Relaxed structures: In7N2P5

The amount of Ge in In7N2P5 was varied, by putting it in place of one P atom (site 2 of 5) in cells of 28 and 14 atoms. In each cell the atoms and the lattice relaxed.

Ge substituting for P (site 2 of 5) in In7N2P5 (Cm), 10% Ge, relaxed in PBE (Quantum ESPRESSO):
28
Lattice="-6.666 2.0036 -0.0161 0.0012 8.0186 0.0019 1.1819 -4.012 -12.1228" pbc="T T T"
P -1.199 -0.024 -11.662
P -1.212 4.027 -11.637
In -1.803 -1.999 -10.189
In -1.806 1.992 -10.238
P -4.309 1.997 -9.859
P -4.308 6.015 -9.811
In -4.84 3.985 -8.354
In -4.831 0.017 -8.337
P -0.722 -2.002 -7.895
P -0.732 1.996 -7.93
In -1.554 4.002 -6.564
In -1.548 0.001 -6.543
N -3.807 0.026 -6.401
N -3.802 3.981 -6.426
In -4.471 2.016 -5.472
In -4.5 5.993 -5.488
N 0.041 0.026 -4.907
N 0.009 3.987 -4.922
In -0.366 2.006 -3.867
In -0.34 6.016 -3.897
P -2.92 2.004 -3.359
Ge -2.914 6.016 -3.395
In -3.489 3.989 -1.821
In -3.467 8.036 -1.812
P -5.999 3.988 -1.498
P -5.986 8.036 -1.503
In -6.567 6.015 -0.068
In -6.576 1.999 -0.02

Ge substituting for P (site 2 of 5) in In7N2P5 (Cm), 20% Ge, relaxed in PBE (Quantum ESPRESSO) (doubtful: the k-mesh, or the interpolation on it, may be too coarse):
14
Lattice="0 -3.9634 0 6.725 1.9817 -0.0007 -1.2245 0 12.2939" pbc="T T T"
P 4.33 -1.982 0.542
In 3.699 0 1.991
P 1.186 0 2.314
In 0.646 -1.982 3.823
P 4.811 0 4.271
In 3.959 -1.982 5.644
N 1.691 -1.982 5.75
In 0.974 0 6.699
N 5.55 -1.982 7.272
In 5.183 0 8.338
Ge 2.577 0 8.816
In 1.945 -1.982 10.596
P -0.569 -1.982 10.79
In -1.146 0 12.279
